Crystal record: HfNb5C3Ge3 (P3m1)

HfNb5C3Ge3 was modelled from SnSi5C3Ge3 (P3m1; itself made from SiC by substitution) by replacing Sn by Pb, then replacing Pb by Hf, then replacing Si by Nb.

GPAW relaxed the cell in PBEsol, with GPAW's PBE PAW data sets, plane waves to 550 eV, Gaussian smearing of 0.1 eV. That geometry also served for r2SCAN (VASP). A copy was also relaxed with the machine-learned potential PET-OMat-S.

Computing times, on virtual CPUs of a shared server
Method | k-points | One run
PBEsol (GPAW) | 11×11×1 | 2.4 min on 4 CPUs
r2SCAN (VASP) | 11×11×1 | not given
PET-OMat-S | n/a | under 1 s on 1 CPU
One run is the wall time to compute the 12-atom cell from scratch, at fixed geometry with those k-points, plus any analysis of its bands, orbitals and charges, which differs between methods.

A machine-learned potential finds that this structure, once disturbed, distorts and gains at least 641 meV per atom. The density of states is a broadened average over interpolated bands, and can be 20% or more from the value at the Fermi level itself. The formation energy's elemental references include diamond-cubic C.

The crystal is trigonal (P3m1). Its primitive cell in POSCAR format:
HfNb5C3Ge3
1.0
3.1925 0 0
-1.5963 2.7648 0
0 0 22.9764
C Nb Ge Hf
3 5 3 1
Direct
0.3333 0.6667 0.8413
0.6667 0.3333 0.7142
0 0 0.5861
0.6667 0.3333 0.8046
0 0 0.6768
0.6667 0.3333 0.1315
0.3333 0.6667 0.5497
0.3333 0.6667 0.9275
0.3333 0.6667 0.4349
0 0 0.2217
0.6667 0.3333 0.0201
0 0 0.3378

Property | Method and value
Formation energy (eV/atom) | PBEsol gives 0.169, PET-OMat-S gives 0.171
Volume per atom (Å³) | PBEsol gives 16.90, PET-OMat-S gives 17.59
Density of states within 0.4 eV of E_F (states/eV per atom) | PBEsol gives 0.72, r2SCAN gives 0.65

It has no band gap in PBEsol, and the states at the Fermi level are mainly Nb d.

At 0 K, PET-OMat-S finds it unstable, with imaginary vibration at the zone centre (down to 66i cm⁻¹). In PBEsol it is unstable against its elements.